Relaxed structures: MoAl4

In MoAl4, one Al atom in 24 (site 6 of 7) was replaced by Ga or Sn. All runs used one cell of 30 atoms, in which the atoms and the lattice relaxed.

MoAl4 (started in Cm), relaxed in GAM (VASP) (doubtful: this method may have relaxed the cell to another structure than the given one):
30
Lattice="4.3908 -0.0005 5.1022 -5.9673 -0.0011 4.8923 2.5891 -8.7889 0.0538" pbc="T T T"
Al 1.647 -6.482 1.075
Al 1.085 -4.054 2.18
Al -1.123 0 2.389
Mo 0.246 -6.395 3.423
Mo -2.343 -2.394 3.37
Mo 2.836 -2.394 3.475
Al -2.396 -6.694 3.742
Al 2.783 -6.693 3.847
Al 0.193 -2.096 3.789
Al -3.456 -0.001 3.894
Al 1.723 -0.001 3.999
Al -0.969 -4.496 4.722
Al -3.559 -4.293 4.669
Al 4.21 -4.496 4.827
Al 1.62 -4.293 4.774
Mo -0.923 -0.001 4.97
Mo 4.256 -0.001 5.075
Al -1.727 -2.309 6.021
Al 0.859 -6.483 6.072
Al 3.452 -2.309 6.126
Al -4.253 -1.387 6.21
Al -1.667 -7.405 6.267
Al 0.926 -1.386 6.315
Al 3.512 -7.405 6.372
Al -2.293 -4.737 7.124
Al 2.886 -4.736 7.229
Al 0.296 -4.054 7.177
Al -1.911 0 7.387
Mo -0.542 -6.396 8.42
Al -0.595 -2.097 8.786

MoAl4 (Cm), relaxed in r2SCAN+D3(BJ)-ATM+SOC (our DFT code):
{"group": "Cm", "cell": {"a": 5.22, "b": 17.636, "c": 5.17, "beta": 99.6}, "sites": [["Al", "2a", 0.0134, 0.5, 0.1601], ["Al", "2a", 0.1572, 0, 0.5209], ["Al", "4b", 0.0351, 0.251, 0.0793], ["Al", "4b", 0.1645, 0.4232, 0.7001], ["Al", "4b", 0.1839, 0.1249, 0.8158], ["Al", "4b", 0.211, 0.2669, 0.5876], ["Al", "4b", 0.3301, 0.3823, 0.2268], ["Mo", "2a", 0.0013, 0, 0.0014], ["Mo", "4b", 0.3427, 0.1369, 0.3387]]}

Ga substituting for Al (site 6 of 7) in MoAl4 (Cm), 1 in 24, relaxed in r2SCAN (our DFT code):
30
Lattice="4.3452 -0.0029 5.1269 -6.1385 -0.0037 5.1165 2.6202 -8.8534 0.0082" pbc="T T T"
Al 1.462 -6.651 0.94
Al 1.486 -1.352 1.552
Al 1.173 -4.14 2.109
Al -1.278 -0.004 2.456
Mo 0.233 -6.429 3.382
Mo -2.389 -2.429 3.378
Mo 2.855 -2.424 3.386
Al -2.416 -6.764 3.976
Al 2.821 -6.774 3.983
Al 0.201 -2.081 3.953
Al -3.439 -0.003 4.293
Al 1.808 -0.008 4.336
Al -3.627 -4.415 4.71
Al -1.005 -4.434 4.705
Al 1.615 -4.414 4.712
Al 4.235 -4.442 4.709
Mo -3.516 -8.853 5.123
Mo -0.899 -0.005 5.116
Al 0.562 -6.666 6.057
Al -2.045 -2.202 6.056
Al 3.21 -2.202 6.063
Ga -2.066 -7.505 6.695
Al 3.189 -7.502 6.687
Al 0.578 -1.376 6.665
Al -2.348 -4.712 7.224
Al 2.896 -4.718 7.228
Al 0.272 -4.155 7.233
Al -2.134 -0.01 7.589
Mo -0.664 -6.433 8.508
Al -0.695 -2.088 9.089

Ga substituting for Al (site 6 of 7) in MoAl4 (Cm), 1 in 24, relaxed in PBEsol (our DFT code):
30
Lattice="4.3348 -0.0036 5.1162 -6.1397 -0.0032 5.1194 2.6189 -8.8454 0.0052" pbc="T T T"
Al 1.441 -6.657 0.934
Al 1.467 -1.347 1.561
Al 1.196 -4.146 2.101
Al -1.268 -0.003 2.464
Mo 0.232 -6.421 3.377
Mo -2.388 -2.429 3.376
Mo 2.852 -2.425 3.378
Al -2.415 -6.757 3.978
Al 2.815 -6.77 3.968
Al 0.198 -2.083 3.954
Al -3.437 -0.002 4.3
Al 1.803 -0.009 4.326
Al -3.628 -4.413 4.71
Al -1.008 -4.43 4.705
Al 1.611 -4.415 4.706
Al 4.227 -4.439 4.7
Mo -0.907 -0.006 5.111
Al 0.524 -6.676 6.043
Al -2.078 -2.187 6.045
Al 3.173 -2.187 6.046
Ga -2.08 -7.493 6.691
Al 3.165 -7.489 6.679
Al 0.554 -1.375 6.667
Al -2.328 -4.699 7.215
Al 2.913 -4.7 7.215
Al 0.291 -4.163 7.222
Al -2.137 -0.01 7.589
Mo -0.67 -6.427 8.499
Al -0.703 -2.088 9.086
Mo 0.813 -8.848 10.238

Ga substituting for Al (site 6 of 7) in MoAl4 (Cm), 1 in 24, relaxed in GAM (VASP) (doubtful: this method may have relaxed the cell to another structure than the given one):
30
Lattice="4.3735 -0.0305 5.0991 -5.9989 -0.007 4.9366 2.613 -8.7869 0.0765" pbc="T T T"
Al 1.551 -6.515 1.039
Al 1.1 -4.07 2.186
Al 1.456 -8.772 2.458
Mo 0.269 -6.379 3.417
Mo -2.334 -2.381 3.393
Mo 2.854 -2.389 3.474
Al 0.217 -2.083 3.76
Al -2.382 -6.676 3.865
Al 2.801 -6.684 3.961
Al -0.835 -8.762 4.065
Al 4.358 -8.772 4.176
Al -0.957 -4.469 4.718
Al -3.556 -4.295 4.712
Al 4.227 -4.483 4.804
Al 1.629 -4.299 4.792
Mo -0.92 -0.043 4.978
Mo 4.267 -0.059 5.058
Al 0.742 -6.537 6.057
Al -1.736 -2.329 6.055
Al 3.444 -2.338 6.136
Al -4.27 -1.445 6.239
Al 0.904 -1.445 6.331
Ga -1.819 -7.489 6.461
Al 3.382 -7.481 6.522
Al -2.321 -4.776 7.15
Al 2.869 -4.794 7.223
Al 0.287 -4.092 7.202
Al 0.675 -8.794 7.484
Mo -0.544 -6.396 8.443
Al -0.597 -2.114 8.785

Ga substituting for Al (site 6 of 7) in MoAl4 (Cm), 1 in 24, relaxed in r2SCAN+D3(BJ)-ATM+SOC (our DFT code):
30
Lattice="4.3338 -0.0035 5.1086 -6.1107 -0.004 5.0883 2.6106 -8.8192 0.0115" pbc="T T T"
Al 1.465 -6.619 0.94
Al 1.49 -1.348 1.539
Al 1.158 -4.116 2.103
Al -1.269 -0.003 2.439
Mo 0.237 -6.405 3.371
Mo -2.376 -2.419 3.364
Mo 2.848 -2.415 3.377
Al 0.204 -2.075 3.933
Al -2.404 -6.736 3.958
Al 2.814 -6.745 3.97
Al -3.425 -0.003 4.267
Al 1.803 -0.008 4.315
Al -3.61 -4.395 4.692
Al -0.997 -4.42 4.688
Al 1.613 -4.394 4.698
Al 4.223 -4.428 4.697
Mo -0.893 -0.005 5.09
Al 0.573 -6.633 6.035
Al -2.022 -2.202 6.031
Al 3.213 -2.202 6.042
Al 0.589 -1.373 6.629
Ga -2.047 -7.478 6.661
Al 3.189 -7.474 6.657
Al -2.346 -4.704 7.193
Al 2.88 -4.709 7.202
Al 0.265 -4.131 7.205
Al -2.116 -0.01 7.549
Mo -0.652 -6.409 8.473
Al -0.685 -2.083 9.047
Mo 0.834 -8.823 10.204

Ga substituting for Al (site 6 of 7) in MoAl4 (Cm), 1 in 24, relaxed in HSE06 (our DFT code):
30
Lattice="4.3351 -0.0015 5.1176 -6.1577 -0.002 5.1356 2.6228 -8.8759 -0.0015" pbc="T T T"
Al 1.413 -6.721 0.908
Al 1.449 -1.357 1.578
Al 1.224 -4.199 2.106
Al -1.266 -0.003 2.49
Mo 0.218 -6.419 3.365
Mo -2.405 -2.461 3.369
Mo 2.843 -2.457 3.363
Al -2.431 -6.799 3.982
Al 2.811 -6.809 3.972
Al 0.189 -2.072 3.966
Al -3.43 -0.003 4.331
Al 1.818 -0.008 4.346
Al -3.639 -4.431 4.704
Al -1.015 -4.442 4.697
Al 1.608 -4.432 4.693
Al 4.229 -4.45 4.685
Mo -3.518 -8.876 5.144
Mo -0.896 -0.003 5.135
Al 0.497 -6.734 6.03
Al -2.118 -2.152 6.034
Al 3.139 -2.153 6.027
Ga -2.103 -7.511 6.715
Al 3.15 -7.513 6.7
Al 0.53 -1.377 6.696
Al -2.312 -4.669 7.234
Al 2.935 -4.676 7.226
Al 0.31 -4.211 7.234
Al -2.15 -0.008 7.623
Mo -0.691 -6.419 8.497
Al -0.721 -2.075 9.104

Sn substituting for Al (site 6 of 7) in MoAl4 (Cm), 1 in 24, relaxed in r2SCAN (our DFT code):
30
Lattice="4.3703 0.0095 5.155 -6.1834 -0.0033 5.1526 2.6276 -8.868 -0.0067" pbc="T T T"
Al 1.339 -6.688 0.914
Al 1.47 -1.45 1.508
Al 1.213 -4.2 2.134
Al -1.298 -0.014 2.487
Mo 0.216 -6.447 3.405
Mo -2.42 -2.439 3.391
Mo 2.848 -2.413 3.4
Al -2.464 -6.775 3.886
Al 0.183 -2.073 3.943
Al 2.825 -6.742 4.086
Al -3.456 -0.027 4.282
Al 1.808 -0.012 4.388
Al -1.028 -4.441 4.738
Al 1.609 -4.385 4.745
Al -3.659 -4.428 4.767
Al 4.251 -4.411 4.758
Mo 4.352 -0.006 5.131
Mo 1.724 -8.863 5.15
Al 0.665 -6.635 6.1
Al -2.086 -2.169 6.07
Al 3.192 -2.188 6.091
Sn -2.084 -7.434 6.68
Al 0.564 -1.424 6.678
Al 3.205 -7.566 6.752
Al 2.948 -4.703 7.26
Al -2.314 -4.586 7.305
Al 0.316 -4.174 7.289
Al -2.142 -0.015 7.645
Mo -0.673 -6.391 8.588
Al -0.72 -2.088 9.108

Sn substituting for Al (site 6 of 7) in MoAl4 (Cm), 1 in 24, relaxed in PBEsol (our DFT code):
30
Lattice="4.3608 0.0092 5.1462 -6.1842 -0.0021 5.1559 2.6267 -8.8574 -0.0102" pbc="T T T"
Al 1.326 -6.69 0.908
Al 1.444 -1.444 1.523
Al 1.242 -4.208 2.128
Al -1.288 -0.013 2.496
Mo 0.215 -6.438 3.398
Mo -2.417 -2.436 3.39
Mo 2.848 -2.412 3.392
Al -2.461 -6.764 3.889
Al 0.179 -2.078 3.949
Al 2.816 -6.735 4.068
Al -3.452 -0.022 4.292
Al 1.801 -0.013 4.372
Al -1.029 -4.437 4.739
Al 1.605 -4.383 4.74
Al -3.659 -4.423 4.766
Al 4.245 -4.406 4.751
Mo 4.338 -0.006 5.12
Mo -0.911 0.004 5.152
Al 0.628 -6.643 6.082
Al -2.121 -2.152 6.059
Al 3.155 -2.171 6.075
Al 3.185 -7.548 6.742
Sn -2.104 -7.422 6.683
Al 0.537 -1.42 6.685
Al 2.968 -4.681 7.251
Al -2.289 -4.571 7.298
Al 0.339 -4.182 7.279
Al -2.148 -0.014 7.643
Mo -0.676 -6.386 8.581
Al -0.725 -2.085 9.109

Sn substituting for Al (site 6 of 7) in MoAl4 (Cm), 1 in 24, relaxed in GAM (VASP) (doubtful: this method may have relaxed the cell to another structure than the given one):
30
Lattice="4.421 0.0135 5.1328 -5.9913 0.0048 4.9067 2.5956 -8.8201 0.0393" pbc="T T T"
Al 1.613 -6.496 1.083
Al 1.091 -4.08 2.213
Al -1.138 0.002 2.405
Mo -2.373 -2.413 3.379
Mo 0.219 -6.422 3.455
Mo 2.83 -2.387 3.494
Al -2.435 -6.717 3.647
Al 0.178 -2.067 3.777
Al -3.489 -0.04 3.798
Al 2.782 -6.684 3.885
Al 1.742 0.009 4.06
Al -0.983 -4.488 4.733
Al -3.581 -4.318 4.692
Al 1.615 -4.258 4.807
Al 4.221 -4.491 4.874
Mo 1.667 -8.794 5.048
Mo 4.278 0.003 5.105
Al -1.717 -2.297 6.04
Al 0.998 -6.452 6.12
Sn -1.596 -7.414 6.218
Al 3.466 -2.291 6.159
Al -4.255 -1.477 6.178
Al 0.934 -1.408 6.321
Al 3.567 -7.437 6.385
Al -2.302 -4.674 7.189
Al 0.313 -4.07 7.212
Al 2.932 -4.711 7.265
Al -1.882 -0.018 7.441
Mo -0.547 -6.373 8.477
Al -0.615 -2.117 8.813

Sn substituting for Al (site 6 of 7) in MoAl4 (Cm), 1 in 24, relaxed in r2SCAN+D3(BJ)-ATM+SOC (our DFT code):
30
Lattice="4.3584 0.0105 5.1383 -6.1533 -0.0031 5.1246 2.6164 -8.8315 -0.005" pbc="T T T"
Al 1.347 -6.65 0.917
Al 1.476 -1.446 1.493
Al 1.194 -4.172 2.13
Al -1.29 -0.013 2.468
Mo 0.219 -6.424 3.395
Mo -2.406 -2.427 3.378
Mo 2.839 -2.401 3.391
Al -2.453 -6.747 3.864
Al 0.185 -2.063 3.924
Al 2.817 -6.711 4.067
Al -3.443 -0.028 4.252
Al 1.803 -0.01 4.369
Al -3.641 -4.406 4.749
Al -1.02 -4.425 4.721
Al 1.606 -4.363 4.732
Al 4.238 -4.394 4.748
Mo 1.717 -8.825 5.128
Mo 4.337 -0.005 5.114
Al -2.057 -2.17 6.049
Al 0.679 -6.597 6.082
Al 3.196 -2.187 6.073
Sn -2.058 -7.407 6.642
Al 0.579 -1.417 6.642
Al 3.206 -7.532 6.72
Al 2.929 -4.692 7.234
Al -2.314 -4.58 7.275
Al 0.307 -4.146 7.26
Al -2.123 -0.014 7.608
Mo -0.662 -6.366 8.554
Al -0.711 -2.08 9.064

Sn substituting for Al (site 6 of 7) in MoAl4 (Cm), 1 in 24, relaxed in HSE06 (our DFT code):
30
Lattice="4.3585 0.0075 5.1526 -6.1871 -0.0017 5.1675 2.6286 -8.8815 -0.0101" pbc="T T T"
Al 1.313 -6.733 0.893
Al 1.434 -1.445 1.544
Al 1.257 -4.24 2.126
Al -1.287 -0.013 2.518
Mo 0.207 -6.446 3.392
Mo -2.425 -2.45 3.387
Mo 2.839 -2.431 3.386
Al -2.466 -6.796 3.902
Al 0.176 -2.074 3.966
Al 2.813 -6.772 4.082
Al -3.44 -0.019 4.316
Al 1.813 -0.021 4.386
Al -1.03 -4.443 4.738
Al 1.606 -4.408 4.732
Al 4.244 -4.416 4.744
Al -3.658 -4.44 4.76
Mo -0.896 0.001 5.176
Al 0.612 -6.688 6.074
Al 3.138 -2.154 6.067
Al -2.142 -2.135 6.054
Sn -2.115 -7.432 6.709
Al 0.526 -1.426 6.712
Al 3.177 -7.569 6.765
Al 2.979 -4.672 7.264
Al -2.275 -4.559 7.306
Al 0.351 -4.215 7.289
Al -2.153 -0.019 7.672
Mo -0.684 -6.393 8.587
Al -0.73 -2.077 9.136
Mo -1.833 -0.007 10.308
